Relaxed structures: Hf6ZrN7

The amount of Cl in Hf6ZrN7 was varied, by putting it in place of one N atom (site 1 of 4) in cells of 28 and 14 atoms. In each cell the atoms and the lattice relaxed.

Hf6ZrN7 (C2/m), relaxed in r2SCAN (VASP):
{"group": "C2/m", "cell": {"a": 10.618, "b": 3.19, "c": 9.608, "beta": 95.67}, "sites": [["Hf", "4i", 0.0717, 0.5, 0.7844], ["Hf", "4i", 0.1423, 0, 0.0704], ["Hf", "4i", 0.2115, 0.5, 0.3574], ["N", "2b", 0, 0.5, 0], ["N", "4i", 0.0717, 0, 0.2811], ["N", "4i", 0.1493, 0.5, 0.5746], ["N", "4i", 0.215, 0, 0.8565], ["Zr", "2c", 0, 0, 0.5]]}

Hf6ZrN7 (C2/m), relaxed in PBE (VASP):
{"group": "C2/m", "cell": {"a": 10.665, "b": 3.205, "c": 9.653, "beta": 95.67}, "sites": [["Hf", "4i", 0.0717, 0.5, 0.7847], ["Hf", "4i", 0.1424, 0, 0.0707], ["Hf", "4i", 0.2122, 0.5, 0.3574], ["N", "2b", 0, 0.5, 0], ["N", "4i", 0.0716, 0, 0.2819], ["N", "4i", 0.1482, 0.5, 0.574], ["N", "4i", 0.2149, 0, 0.8566], ["Zr", "2c", 0, 0, 0.5]]}

Cl substituting for N (site 1 of 4) in Hf6ZrN7 (C2/m), 7.14% Cl, relaxed in r2SCAN (VASP):
28
Lattice="-5.3922 1.6108 -0.0015 0.0006 6.4455 0.0014 0.9774 3.2207 -9.6723" pbc="T T T"
Hf -2.756 4.647 -8.939
Hf -2.769 8.218 -8.938
N -1.443 6.405 -8.261
N -1.331 9.706 -8.165
Hf 0.016 8.062 -7.615
Hf -0.059 4.842 -7.312
N -3.869 4.837 -6.984
N -3.895 8.048 -6.972
Hf -2.49 3.189 -6.183
Hf -2.482 6.465 -6.207
N -1.038 8.05 -5.559
N -1.094 4.832 -5.491
Zr 0.489 3.222 -4.836
Zr 0.489 6.444 -4.835
N -3.321 3.223 -4.182
N -3.376 6.45 -4.113
Hf -1.924 4.865 -3.491
Hf -1.932 8.035 -3.465
N -0.546 3.217 -2.689
N -0.519 6.451 -2.7
Hf -4.355 3.213 -2.361
Hf -4.43 6.437 -2.057
N -3.083 4.794 -1.507
N -2.972 1.649 -1.412
Hf -1.659 3.407 -0.734
Hf -1.644 6.281 -0.733
Cl 0 1.611 0
N 0 4.834 0.001

Cl substituting for N (site 1 of 4) in Hf6ZrN7 (C2/m), 7.14% Cl, relaxed in PBE (VASP):
28
Lattice="-5.4116 1.621 0.0022 -0.0008 6.4816 0.0048 0.9853 3.2335 -9.7081" pbc="T T T"
Hf -2.766 4.689 -8.962
Hf -2.79 8.25 -8.952
N -1.451 6.452 -8.292
N -1.348 9.742 -8.215
Hf 0.023 8.103 -7.636
Hf -0.069 4.861 -7.36
N -3.891 4.863 -6.991
N -3.917 8.091 -6.976
Hf -2.489 3.21 -6.204
Hf -2.484 6.497 -6.23
N -1.029 8.093 -5.567
N -1.077 4.858 -5.506
Zr 0.492 3.237 -4.853
Zr 0.492 6.478 -4.85
N -3.35 3.237 -4.198
N -3.399 6.484 -4.132
Hf -1.938 4.885 -3.5
Hf -1.943 8.08 -3.469
N -0.536 3.233 -2.713
N -0.51 6.486 -2.723
Hf -4.358 3.235 -2.344
Hf -4.45 6.474 -2.063
N -3.079 4.835 -1.483
N -2.976 1.644 -1.412
Hf -1.661 3.406 -0.742
Hf -1.637 6.327 -0.747
Cl 0 1.62 0.001
N -0.001 4.861 0.004

Cl substituting for N (site 1 of 4) in Hf6ZrN7 (C2/m), 14.3% Cl, relaxed in r2SCAN (VASP):
14
Lattice="0 -3.183 0 -5.5441 1.5915 -0.0416 0.9321 0 -9.8899" pbc="T T T"
Hf -2.712 -1.592 -9.098
N -1.382 0 -8.315
Hf -0.092 -1.592 -7.453
N -3.991 -1.592 -7.177
Hf -2.629 0 -6.321
N -1.17 -1.592 -5.635
Zr 0.466 0 -4.945
N -3.442 0 -4.296
Hf -1.983 -1.592 -3.61
N -0.621 0 -2.755
Hf -4.52 0 -2.479
N -3.23 -1.592 -1.617
Hf -1.9 0 -0.834
Cl 0 -1.592 0

Cl substituting for N (site 1 of 4) in Hf6ZrN7 (C2/m), 14.3% Cl, relaxed in PBE (VASP):
14
Lattice="0 -3.2039 0 -5.5559 1.602 -0.0501 0.9193 0 -9.9333" pbc="T T T"
Hf -2.738 -1.602 -9.109
N -1.392 0 -8.388
Hf -0.106 -1.602 -7.503
N -4.028 -1.602 -7.194
Hf -2.628 0 -6.354
N -1.153 -1.602 -5.653
Zr 0.46 0 -4.967
N -3.484 0 -4.33
Hf -2.009 -1.602 -3.629
N -0.609 0 -2.789
Hf -4.531 0 -2.481
N -3.244 -1.602 -1.595
Hf -1.899 0 -0.874
Cl 0 -1.602 0
